Mg2Zr3Ga (P-3m1)

This crystal was modelled from Mg2Sc3Ga (P-3m1) by replacing Sc by Zr.

Method
We optimised the atoms and lattice with plane-wave r2SCAN, keeping the symmetry. For comparison we relaxed it with the hybrid HSE06.

Computing times, on virtual CPUs of a shared AMD EPYC server
Method | k-points | One run
r2SCAN | 9×9×6 | 51 s on 1 CPU
r2SCAN+rVV10+SOC | 9×9×6 | 49 s on 2 CPUs
HSE06 | 7×7×5 | 40 s on 4 CPUs
One run is the wall time to compute the 6-atom cell from scratch, at fixed geometry with those k-points, plus any analysis of its bands, orbitals and charges, which differs between methods.

The plasma energy is the unscreened one, from the bands' slopes on the Fermi surface, which was sampled on a fine grid of its own, and not on the k-mesh. It is not the plasmon's energy, which is shifted by transitions between bands. Among metals that have been measured, Drude fits to optical data mostly come within 10% of such values for simple and noble metals. They are up to about 40% lower for transition metals and their compounds, and lower still for strongly correlated ones. The mean over directions is a root mean square. The product ρλ of resistivity and mean free path follows from the Fermi surface alone, which was sampled on a fine grid of its own, and not on the k-mesh. It assumes one mean free path λ for all electrons, and gives neither ρ nor λ by itself. The smaller it is, the less resistivity a thin film's or wire's surfaces add. As a guide to real films it is rough: among metals that have been measured, fits to resistivity against thickness match it for some, and are larger for most, at times tenfold. The mean over directions is a harmonic one. HSE06 tends to make a metal's bands too wide and its moments too large, so a GGA is often nearer to measurement.

Structure
data_Mg2Zr3Ga
_symmetry_space_group_name_H-M 'P-3m1'
_symmetry_Int_Tables_number 164
_cell_length_a 4.877
_cell_length_b 4.877
_cell_length_c 5.986
_cell_angle_alpha 90
_cell_angle_beta 90
_cell_angle_gamma 120
loop_
_atom_site_label
_atom_site_fract_x
_atom_site_fract_y
_atom_site_fract_z
Mg1 0.6667 0.3333 0.1509
Zr1 0 0 0
Zr2 0.3333 0.6667 0.3462
Ga1 0 0 0.5

Properties
Property | r2SCAN | HSE06
Formation energy (eV/atom) | −0.138 | −0.133
Volume per atom (Å³) | 20.55 | 20.44
Drude plasma energy (mean over directions), in eV | 3.01 | n/a
Resistivity times mean free path, ρλ (mean over directions), in 10⁻¹⁶ Ω m² | 19.9 | n/a

It has no band gap in r2SCAN, and the states at the Fermi level are mainly Zr d. It has none in HSE06 either.

Stability
At 0 K, PBEsol in a DFT program finds an imaginary vibration in a supercell of 108 atoms, which may only come from too few k-points.